Relaxed structures: MgCd3Te4

In MgCd3Te4, every Te atom was replaced by S or Se. Each began in the structure of MgCd3Te4, and the atoms and the lattice relaxed within its symmetry.

MgCd3Te4 (R3m), relaxed in r2SCAN:
{"group": "R3m", "cell": {"a": 4.624, "c": 45.213}, "sites": [["Cd", "3a", 0, 0, 0.5007], ["Cd", "3a", 0, 0, 0.75], ["Cd", "3a", 0, 0, 0.9995], ["Mg", "3a", 0, 0, 0.2496], ["Te", "3a", 0, 0, 0.0623], ["Te", "3a", 0, 0, 0.3115], ["Te", "3a", 0, 0, 0.5636], ["Te", "3a", 0, 0, 0.8128]]}

MgCd3S4 (R3m), relaxed in r2SCAN:
{"group": "R3m", "cell": {"a": 4.119, "c": 40.349}, "sites": [["Cd", "3a", 0, 0, 0.0013], ["Cd", "3a", 0, 0, 0.2499], ["Cd", "3a", 0, 0, 0.4983], ["Mg", "3a", 0, 0, 0.7505], ["S", "3a", 0, 0, 0.1869], ["S", "3a", 0, 0, 0.4351], ["S", "3a", 0, 0, 0.6898], ["S", "3a", 0, 0, 0.9383]]}

MgCd3Se4 (R3m), relaxed in r2SCAN:
{"group": "R3m", "cell": {"a": 4.306, "c": 42.145}, "sites": [["Cd", "3a", 0, 0, 0.5015], ["Cd", "3a", 0, 0, 0.7501], ["Cd", "3a", 0, 0, 0.999], ["Mg", "3a", 0, 0, 0.2494], ["Se", "3a", 0, 0, 0.0619], ["Se", "3a", 0, 0, 0.3105], ["Se", "3a", 0, 0, 0.5646], ["Se", "3a", 0, 0, 0.8131]]}
